Crystal record: SrCd2O3 (Cmmm)

SrCd2O3 was built from SrMn2O3 (Cmmm; itself made from SrCu2O3 by substitution) by replacing Mn by Cd.

Structure relaxed by PBEsol in the program VASP. Relaxed separately: the machine-learned potential CHGNet 0.3.0.

Computing times, on virtual CPUs of a shared server
Method | k-points | One run
PBEsol (VASP) | 11×11×12 | 2.6 min on 4 CPUs
CHGNet 0.3.0 | n/a | under 1 s on 1 CPU
One run is the wall time to compute the 6-atom cell from scratch, at fixed geometry with those k-points, plus any analysis of its bands, orbitals and charges, which differs between methods.

A machine-learned potential finds that this structure, once disturbed, distorts and gains at least 172 meV per atom.

data_SrCd2O3
_symmetry_space_group_name_H-M 'Cmmm'
_symmetry_Int_Tables_number 65
_cell_length_a 4.482
_cell_length_b 12.633
_cell_length_c 3.404
_cell_angle_alpha 90
_cell_angle_beta 90
_cell_angle_gamma 90
loop_
_atom_site_label
_atom_site_fract_x
_atom_site_fract_y
_atom_site_fract_z
O1 0 0.1576 0
O2 0 0.5 0
Cd1 0 0.3307 0
Sr1 0 0 0.5

Property | Method and value
Formation energy (eV/atom) | PBEsol gives −1.459
Volume per atom (Å³) | PBEsol gives 16.06, CHGNet 0.3.0 gives 16.82

It has no band gap in PBEsol, and the states at the Fermi level are mainly O p.

At 0 K, CHGNet 0.3.0 finds it unstable, with imaginary vibration at the zone centre (down to 242i cm⁻¹).